Orthorhombic HfV3Si4Ge4 from first principles

HfV3Si4Ge4 was modelled from TiSi2 (Fddd) by making a 1 + 1 superlattice of Si and Ge (100) planes, then replacing Ti by V, then replacing 25% of the V by Hf in an ordered pattern.

How was it computed?
PBEsol: plane-wave DFT (VASP), gave the structure
SevenNet-0: machine-learned potential, relaxed for itself

Computing times, on virtual CPUs of a shared server
Method | k-points | One run
PBEsol (VASP) | 6×5×5 | 3.9 min on 2 CPUs
LAK (VASP) | 6×5×5 | 3.6 min on 4 CPUs
SevenNet-0 | n/a | under 1 s on 1 CPU
One run is the wall time to compute the 12-atom cell from scratch, at fixed geometry with those k-points, plus any analysis of its bands, orbitals and charges, which differs between methods.

The density of states is a broadened average over interpolated bands, and can be 20% or more from the value at the Fermi level itself.

Where are the atoms?
The crystal is orthorhombic (C222). Its primitive cell in POSCAR format:
HfV3Si4Ge4
1.0
0 0 4.7778
0.2147 -5.9631 0
5.9669 0.0303 0
Ge Si Hf V
4 4 1 3
Direct
0.5 0.6592 0.3408
0 0.1688 0.8312
0.5 0.3408 0.6592
0 0.8312 0.1688
0.761 0.1685 0.3442
0.239 0.6558 0.8315
0.761 0.8315 0.6558
0.239 0.3442 0.1685
0.5 0 0
0 0.5 0.5
0.7416 0.5 0
0.2584 0 0.5

What does the calculation predict?
Method | Formation energy (eV/atom) | Volume per atom (Å³) | Bulk modulus (GPa) | Density of states within 0.4 eV of E_F (states/eV per atom)
PBEsol | −0.381 | 14.17 | n/a | 0.47
SevenNet-0 | −0.326 | 14.62 | 149 | n/a

It has no band gap in PBEsol, and the states at the Fermi level are mainly V d.

What is known of its stability?
At 0 K, SevenNet-0 finds no imaginary vibration in a supercell of 24 atoms. Its PBEsol energy of mixing from VSiGe and HfSiGe in the F222 structure is +35 meV/atom.